Crystal record: Na2InBC2 (P-6m2)

This crystal was derived from Li2GaBC2 (P-6m2; itself made from LiBC by substitution) by replacing Li by Na, then replacing Ga by In.

We optimised the atoms and lattice with plane-wave PBEsol in VASP, keeping the symmetry. For comparison we relaxed it with the machine-learned potential PET-MAD-S 1.6.

Computing times, on virtual CPUs of a shared server
Method | k-points | One run
PBEsol (VASP) | 14×14×5 | 84 s on 1 CPU
PET-MAD-S 1.6 | n/a | under 1 s on 1 CPU
One run is the wall time to compute the 6-atom cell from scratch, at fixed geometry with those k-points, plus any analysis of its bands, orbitals and charges, which differs between methods.

A machine-learned potential finds that this structure, once disturbed, distorts and gains at least 475 meV per atom. The density of states is a broadened average over interpolated bands, and can be 20% or more from the value at the Fermi level itself. The formation energy's elemental references include diamond-cubic C.

The crystal is hexagonal (P-6m2). Its primitive cell in POSCAR format:
Na2InBC2
1.0
3.4049 0 0
-1.7024 2.9487 0
0 0 8.816
Na B C In
2 1 2 1
Direct
0.6667 0.3333 0.7829
0.6667 0.3333 0.2171
0 0 0
0 0 0.5
0.3333 0.6667 0
0.3333 0.6667 0.5

At 0 K, PET-MAD-S 1.6 finds it unstable against strain. In PBEsol it is unstable against its elements.

Formation energy (eV/atom): PBEsol gives 0.967, PET-MAD-S 1.6 gives 0.851
Volume per atom (Å³): PBEsol gives 14.75, PET-MAD-S 1.6 gives 14.68
Density of states at E_F (states/eV per atom): PBEsol gives 0.23

It has no band gap in PBEsol.